Relaxed structures: Zr2Si

Superlattices of Zr2Si and Zr2Ge were built with (001) interfaces. Each has n planes of Si and then n of Ge, and n was varied. Each stands free: its atoms and lattice relaxed, so the two kinds of layer share one in-plane lattice. The two pure crystals are given unstrained, in the same structure.

Zr2Si (I4/mcm), relaxed in HSE06:
{"group": "I4/mcm", "cell": {"a": 6.616, "c": 5.279}, "sites": [["Si", "4a", 0, 0, 0.25], ["Zr", "8h", 0.1572, 0.3428, 0.5]]}

Zr4SiGe (P4/nbm), 1 + 1 superlattice, relaxed in PBEsol:
{"group": "P4/nbm", "origin": 2, "cell": {"a": 6.58, "c": 5.308}, "sites": [["Ge", "2a", 0.25, 0.25, 0], ["Si", "2b", 0.25, 0.25, 0.5], ["Zr", "8m", 0.0933, 0.5933, 0.7458]]}

Zr4SiGe (P4/nbm), 1 + 1 superlattice, relaxed in HSE06:
{"group": "P4/nbm", "origin": 2, "cell": {"a": 6.646, "c": 5.322}, "sites": [["Ge", "2a", 0.25, 0.25, 0], ["Si", "2b", 0.25, 0.25, 0.5], ["Zr", "8m", 0.0937, 0.5937, 0.745]]}

Zr4SiGe (P4/mbm), 2 + 2 superlattice, relaxed in PBEsol:
{"group": "P4/mbm", "cell": {"a": 6.579, "c": 10.617}, "sites": [["Ge", "4e", 0, 0, 0.1281], ["Si", "4e", 0, 0, 0.3784], ["Zr", "4g", 0.156, 0.656, 0], ["Zr", "4h", 0.1574, 0.6574, 0.5], ["Zr", "8k", 0.1567, 0.3433, 0.2524]]}

Zr4SiGe (P4/mbm), 2 + 2 superlattice, relaxed in HSE06:
{"group": "P4/mbm", "cell": {"a": 6.645, "c": 10.642}, "sites": [["Ge", "4e", 0, 0, 0.128], ["Si", "4e", 0, 0, 0.3784], ["Zr", "4g", 0.1556, 0.6556, 0], ["Zr", "4h", 0.157, 0.657, 0.5], ["Zr", "8k", 0.1563, 0.3437, 0.2523]]}

Zr2Ge (I4/mcm), relaxed in PBEsol:
{"group": "I4/mcm", "cell": {"a": 6.592, "c": 5.366}, "sites": [["Ge", "4a", 0, 0, 0.25], ["Zr", "8h", 0.1562, 0.3438, 0.5]]}

Zr2Ge (I4/mcm), relaxed in HSE06:
{"group": "I4/mcm", "cell": {"a": 6.66, "c": 5.381}, "sites": [["Ge", "4a", 0, 0, 0.25], ["Zr", "8h", 0.1559, 0.3441, 0.5]]}
